Relaxed structures: MoSSe

Biaxial strain was applied to a sheet of MoSSe in its plane. Positive strain is tensile. Only the atoms relaxed in the strained cells.

A sheet of MoSSe, relaxed in WC (GPAW):
3
Lattice="3.2105 0 0 -1.6052 2.7803 0 0 0 16.2649" pbc="T T F"
S 1.605 0.927 6.518
Mo 0 0 8.044
Se 1.605 0.927 9.743

A sheet of MoSSe, relaxed in rSCAN (GPAW):
3
Lattice="3.2447 0 0 -1.6224 2.81 0 0 0 16.2649" pbc="T T F"
S 1.622 0.937 6.527
Mo 0 0 8.045
Se 1.622 0.937 9.732

A sheet of MoSSe, relaxed in vdW-DF-cx (SIESTA):
3
Lattice="3.2322 0 0 -1.6161 2.7992 0 0 0 16.2649" pbc="T T F"
S 1.616 0.933 6.499
Mo 0 0 8.038
Se 1.616 0.933 9.768

A sheet of MoSSe, +1% biaxial strain in its plane, relaxed in r2SCAN (our DFT code):
3
Lattice="3.2827 0 0 -1.6414 2.8429 0 0 0 16.2649" pbc="T T F"
S 1.641 0.948 6.537
Mo 0 0 8.046
Se 1.641 0.948 9.722

A sheet of MoSSe, +1% biaxial strain in its plane, relaxed in rSCAN (GPAW):
3
Lattice="3.2772 0 0 -1.6386 2.8381 0 0 0 16.2649" pbc="T T F"
S 1.639 0.946 6.538
Mo 0 0 8.046
Se 1.639 0.946 9.722

A sheet of MoSSe, +1% biaxial strain in its plane, relaxed in vdW-DF-cx (SIESTA):
3
Lattice="3.2647 0 0 -1.6323 2.8273 0 0 0 16.2649" pbc="T T F"
S 1.632 0.942 6.51
Mo 0 0 8.039
Se 1.632 0.942 9.757

A sheet of MoSSe, +2% biaxial strain in its plane, relaxed in r2SCAN (our DFT code):
3
Lattice="3.3152 0 0 -1.6576 2.8711 0 0 0 16.2649" pbc="T T F"
S 1.658 0.957 6.547
Mo 0 0 8.046
Se 1.658 0.957 9.712

A sheet of MoSSe, +2% biaxial strain in its plane, relaxed in rSCAN (GPAW):
3
Lattice="3.3096 0 0 -1.6548 2.8662 0 0 0 16.2649" pbc="T T F"
S 1.655 0.955 6.548
Mo 0 0 8.046
Se 1.655 0.955 9.711

A sheet of MoSSe, +2% biaxial strain in its plane, relaxed in vdW-DF-cx (SIESTA):
3
Lattice="3.297 0 0 -1.6485 2.8553 0 0 0 16.2649" pbc="T T F"
S 1.649 0.952 6.52
Mo 0 0 8.039
Se 1.649 0.952 9.746

A sheet of MoSSe, +3% biaxial strain in its plane, relaxed in r2SCAN (our DFT code):
3
Lattice="3.3477 0 0 -1.6739 2.8992 0 0 0 16.2649" pbc="T T F"
S 1.674 0.966 6.557
Mo 0 0 8.046
Se 1.674 0.966 9.702

A sheet of MoSSe, +3% biaxial strain in its plane, relaxed in PBEsol (Quantum ESPRESSO):
3
Lattice="3.2964 0 0 -1.6482 2.8548 0 0 0 16.2649" pbc="T T F"
S 1.648 0.952 6.552
Mo 0 0 8.044
Se 1.648 0.952 9.709

A sheet of MoSSe, +3% biaxial strain in its plane, relaxed in WC (GPAW):
3
Lattice="3.3068 0 0 -1.6534 2.8638 0 0 0 16.2649" pbc="T T F"
S 1.653 0.955 6.551
Mo 0 0 8.044
Se 1.653 0.955 9.71

A sheet of MoSSe, +3% biaxial strain in its plane, relaxed in rSCAN (GPAW):
3
Lattice="3.3421 0 0 -1.671 2.8943 0 0 0 16.2649" pbc="T T F"
S 1.671 0.965 6.558
Mo 0 0 8.046
Se 1.671 0.965 9.701

A sheet of MoSSe, +3% biaxial strain in its plane, relaxed in vdW-DF-cx (SIESTA):
3
Lattice="3.3293 0 0 -1.6647 2.8833 0 0 0 16.2649" pbc="T T F"
S 1.665 0.961 6.53
Mo 0 0 8.039
Se 1.665 0.961 9.736
